Relaxed structures: SnWO5

In SnWO5, a fraction x of the W atoms was replaced by Mo. Every composition used one cell of 14 atoms with 2 of these sites, and the atoms and the lattice relaxed.

Sn2MoWO10 (Pm), unstable to distortion according to a learned potential, relaxed in PBEsol:
{"group": "Pm", "cell": {"a": 5.467, "b": 3.413, "c": 12.072, "beta": 90.63}, "sites": [["Mo", "1b", 0.6787, 0.5, 0.6138], ["O", "1a", 0.1622, 0, 0.8461], ["O", "1a", 0.3094, 0, 0.3555], ["O", "1a", 0.6529, 0, 0.1558], ["O", "1a", 0.809, 0, 0.6418], ["O", "1b", 0.0229, 0.5, 0.5083], ["O", "1b", 0.1187, 0.5, 0.0638], ["O", "1b", 0.4482, 0.5, 0.7058], ["O", "1b", 0.5227, 0.5, 0.4879], ["O", "1b", 0.6189, 0.5, 0.9417], ["O", "1b", 0.9448, 0.5, 0.2882], ["Sn", "1b", 0.2652, 0.5, 0.915], ["Sn", "1b", 0.7665, 0.5, 0.0926], ["W", "1b", 0.18, 0.5, 0.3837]]}

Sn2MoWO10 (Pm), unstable to distortion according to a learned potential, relaxed in r2SCAN+SOC:
{"group": "Pm", "cell": {"a": 5.442, "b": 3.42, "c": 11.928, "beta": 90.66}, "sites": [["Mo", "1b", 0.6796, 0.5, 0.6153], ["O", "1a", 0.1597, 0, 0.8471], ["O", "1a", 0.3087, 0, 0.353], ["O", "1a", 0.6502, 0, 0.1546], ["O", "1a", 0.8088, 0, 0.645], ["O", "1b", 0.0362, 0.5, 0.5108], ["O", "1b", 0.1172, 0.5, 0.0642], ["O", "1b", 0.4395, 0.5, 0.7031], ["O", "1b", 0.5355, 0.5, 0.4853], ["O", "1b", 0.6175, 0.5, 0.9411], ["O", "1b", 0.9374, 0.5, 0.2906], ["Sn", "1b", 0.2634, 0.5, 0.914], ["Sn", "1b", 0.7648, 0.5, 0.0937], ["W", "1b", 0.1816, 0.5, 0.3823]]}

SnMoO5 (Pmc21), relaxed in PBEsol:
{"group": "Pmc2_1", "cell": {"a": 3.397, "b": 12.184, "c": 5.474}, "sites": [["Mo", "2b", 0.5, 0.3842, 0.3218], ["O", "2a", 0, 0.1553, 0.8425], ["O", "2a", 0, 0.3576, 0.1876], ["O", "2b", 0.5, 0.0598, 0.3845], ["O", "2b", 0.5, 0.2907, 0.5507], ["O", "2b", 0.5, 0.4927, 0.9764], ["Sn", "2b", 0.5, 0.0883, 0.7365]]}

SnMoO5 (Pmc21), relaxed in r2SCAN+SOC:
{"group": "Pmc2_1", "cell": {"a": 3.406, "b": 12.021, "c": 5.455}, "sites": [["Mo", "2b", 0.5, 0.3825, 0.3207], ["O", "2a", 0, 0.1541, 0.8452], ["O", "2a", 0, 0.3539, 0.1882], ["O", "2b", 0.5, 0.0606, 0.3862], ["O", "2b", 0.5, 0.294, 0.5611], ["O", "2b", 0.5, 0.4894, 0.9604], ["Sn", "2b", 0.5, 0.0892, 0.7382]]}
